Relaxed structures: GaAl7N8

In GaAl7N8, every Ga atom was replaced by B or In. Each began in the structure of GaAl7N8, and the atoms and the lattice relaxed within its symmetry.

BAl7N8 (Pm), unstable to distortion according to a learned potential, relaxed in PBEsol (VASP):
{"group": "Pm", "cell": {"a": 7.173, "b": 3.052, "c": 7.233, "beta": 94.44}, "sites": [["Al", "1a", 0.3334, 0, 0.1624], ["Al", "1a", 0.4256, 0, 0.5817], ["Al", "1a", 0.9121, 0, 0.08], ["Al", "1b", 0.0786, 0.5, 0.4224], ["Al", "1b", 0.1521, 0.5, 0.821], ["Al", "1b", 0.59, 0.5, 0.9095], ["Al", "1b", 0.6723, 0.5, 0.3453], ["B", "1a", 0.8337, 0, 0.6835], ["N", "1a", 0.0003, 0, 0.8394], ["N", "1a", 0.1037, 0, 0.2735], ["N", "1a", 0.5249, 0, 0.3535], ["N", "1a", 0.6348, 0, 0.763], ["N", "1b", 0.2797, 0.5, 0.607], ["N", "1b", 0.3521, 0.5, 0.0111], ["N", "1b", 0.7713, 0.5, 0.1121], ["N", "1b", 0.8553, 0.5, 0.5547]]}

InAl7N8 (Pm), relaxed in PBEsol (VASP):
{"group": "Pm", "cell": {"a": 7.482, "b": 3.155, "c": 7.483, "beta": 94.22}, "sites": [["Al", "1a", 0.089, 0, 0.9203], ["Al", "1a", 0.1681, 0, 0.333], ["Al", "1a", 0.5812, 0, 0.4085], ["Al", "1b", 0.3224, 0.5, 0.6601], ["Al", "1b", 0.4111, 0.5, 0.0877], ["Al", "1b", 0.8413, 0.5, 0.1782], ["Al", "1b", 0.9207, 0.5, 0.5781], ["In", "1a", 0.668, 0, 0.8338], ["N", "1a", 0.2737, 0, 0.1115], ["N", "1a", 0.3575, 0, 0.5205], ["N", "1a", 0.7815, 0, 0.5818], ["N", "1a", 0.8766, 0, 0.0447], ["N", "1b", 0.0323, 0.5, 0.3612], ["N", "1b", 0.0999, 0.5, 0.7742], ["N", "1b", 0.4893, 0.5, 0.8585], ["N", "1b", 0.6071, 0.5, 0.268]]}

InAl7N8 (Pm), held on the lattice of GaAl7N8, relaxed in PBEsol (VASP):
{"group": "Pm", "cell": {"a": 7.371, "b": 3.122, "c": 7.373, "beta": 94.3}, "sites": [["Al", "1a", 0.0895, 0, 0.9201], ["Al", "1a", 0.1677, 0, 0.3327], ["Al", "1a", 0.5806, 0, 0.4079], ["Al", "1b", 0.3214, 0.5, 0.659], ["Al", "1b", 0.4111, 0.5, 0.0878], ["Al", "1b", 0.8413, 0.5, 0.1786], ["Al", "1b", 0.9201, 0.5, 0.5783], ["In", "1a", 0.6684, 0, 0.8339], ["N", "1a", 0.2744, 0, 0.1116], ["N", "1a", 0.3576, 0, 0.5205], ["N", "1a", 0.7816, 0, 0.5813], ["N", "1a", 0.8774, 0, 0.0457], ["N", "1b", 0.0332, 0.5, 0.3618], ["N", "1b", 0.0994, 0.5, 0.7748], ["N", "1b", 0.489, 0.5, 0.858], ["N", "1b", 0.6073, 0.5, 0.268]]}
